Computed properties of SnReTeO8 (P3m1)

This crystal was modelled from ZrMo2O8 (P-3m1) by replacing 50% of the Mo by Te in an ordered pattern, then replacing Zr by Sn, then replacing Mo by Re.

PBE+D3(BJ): plane-wave DFT (VASP), gave the structure

Computing times, on virtual CPUs of a shared server
Method | k-points | One run
PBE+D3(BJ) (VASP) | 6×6×5 | 3.8 min on 1 CPU
r2SCAN+rVV10 (VASP) | 6×6×5 | 3.7 min on 4 CPUs
One run is the wall time to compute the 11-atom cell from scratch, at fixed geometry with those k-points, plus any analysis of its bands, orbitals and charges, which differs between methods.

A machine-learned potential finds that this structure, once disturbed, distorts and gains at least 71 meV per atom. The density of states is a broadened average over interpolated bands, and can be 20% or more from the value at the Fermi level itself.

data_SnReTeO8
_symmetry_space_group_name_H-M 'P3m1'
_symmetry_Int_Tables_number 156
_cell_length_a 5.964
_cell_length_b 5.964
_cell_length_c 6.193
_cell_angle_alpha 90
_cell_angle_beta 90
_cell_angle_gamma 120
loop_
_atom_site_label
_atom_site_fract_x
_atom_site_fract_y
_atom_site_fract_z
O1 0.6667 0.3333 0.4271
O2 0.3333 0.6667 0.5999
O3 0.3409 0.1705 0.7943
O4 0.165 0.3301 0.1887
Sn1 0 0 0.0143
Te1 0.3333 0.6667 0.3045
Re1 0.6667 0.3333 0.7053

Formation energy (eV/atom): PBE+D3(BJ) gives −1.178
Volume per atom (Å³): PBE+D3(BJ) gives 17.34
Density of states within 0.4 eV of E_F (states/eV per atom): PBE+D3(BJ) gives 0.16

It has no band gap in PBE+D3(BJ).